Ta3Se8 (R-3)

This crystal was built from Ir3Se8 (R-3) by replacing Ir by Ta.

Structure relaxed by PBEsol in the program VASP. Also run on that structure: r2SCAN (VASP). Relaxed separately: the machine-learned potential MACE-MPA-0.

Computing times, on virtual CPUs of a shared server
Method | k-points | One run
PBEsol (VASP) | 6×6×6 | 4.8 min on 1 CPU
r2SCAN (VASP) | 6×6×6 | 3.2 min on 4 CPUs
MACE-MPA-0 | n/a | under 1 s on 1 CPU
One run is the wall time to compute the 11-atom cell from scratch, at fixed geometry with those k-points, plus any analysis of its bands, orbitals and charges, which differs between methods.

A machine-learned potential finds that this structure, once disturbed, distorts and gains at least 94 meV per atom. The density of states is a broadened average over interpolated bands, and can be 20% or more from the value at the Fermi level itself.

The crystal is trigonal (R-3). Its primitive cell in fractional coordinates:
a, b, c = 6.358, 6.358, 6.358 Å; α, β, γ = 91.74°, 91.74°, 91.74°
Se 0.4039 0.1277 0.8576
Se 0.1277 0.8576 0.4039
Se 0.8576 0.4039 0.1277
Se 0.3509 0.3509 0.3509
Se 0.6491 0.6491 0.6491
Se 0.1424 0.5961 0.8723
Se 0.8723 0.1424 0.5961
Se 0.5961 0.8723 0.1424
Ta 0.5 0 0.5
Ta 0 0.5 0.5
Ta 0.5 0.5 0

Property | PBEsol | MACE-MPA-0 | r2SCAN
Formation energy (eV/atom) | −0.382 | −0.387 | n/a
Volume per atom (Å³) | 23.34 | 24.84 | n/a
Bulk modulus (GPa) | n/a | 34 | n/a
Density of states within 0.4 eV of E_F (states/eV per atom) | 0.48 | n/a | 0.39

It has no band gap in PBEsol, and the states at the Fermi level are mainly Ta d and Se p.

At 0 K, MACE-MPA-0 finds it unstable, with imaginary vibration at the zone centre (down to 59i cm⁻¹).